Relaxed structures: VCl2

Biaxial strain was applied to VCl2 in the (001) plane. Positive strain is tensile. The atoms and the rest of the lattice relaxed, so that the only stress is the imposed one.

VCl2 (C2/m), spin-polarized, relaxed in PBE+D3(BJ) (GPAW):
{"group": "C2/m", "cell": {"a": 5.829, "b": 3.583, "c": 5.794, "beta": 92.09}, "sites": [["Cl", "4i", 0.1659, 0.5, 0.244], ["V", "2a", 0, 0, 0]]}

VCl2 (C2/m), +0.75% biaxial strain in the (001) plane, spin-polarized, relaxed in PBE+D3(BJ) (GPAW):
{"group": "C2/m", "cell": {"a": 5.873, "b": 3.609, "c": 5.759, "beta": 92.07}, "sites": [["Cl", "4i", 0.1659, 0.5, 0.2434], ["V", "2a", 0, 0, 0]]}

VCl2 (C2/m), +1.5% biaxial strain in the (001) plane, spin-polarized, relaxed in PBE+D3(BJ) (GPAW):
{"group": "C2/m", "cell": {"a": 5.916, "b": 3.636, "c": 5.724, "beta": 92.06}, "sites": [["Cl", "4i", 0.1659, 0.5, 0.2427], ["V", "2a", 0, 0, 0]]}

VCl2 (C2/m), +2.25% biaxial strain in the (001) plane, spin-polarized, relaxed in PBE+D3(BJ) (GPAW):
{"group": "C2/m", "cell": {"a": 5.96, "b": 3.663, "c": 5.689, "beta": 92.06}, "sites": [["Cl", "4i", 0.166, 0.5, 0.242], ["V", "2a", 0, 0, 0]]}

VCl2 (C2/m), +2.25% biaxial strain in the (001) plane, other dimensions held, spin-polarized, relaxed in PBE+D3(BJ) (GPAW):
{"group": "C2/m", "cell": {"a": 5.96, "b": 3.663, "c": 5.795, "beta": 92.15}, "sites": [["Cl", "4i", 0.1664, 0.5, 0.2385], ["V", "2a", 0, 0, 0]]}
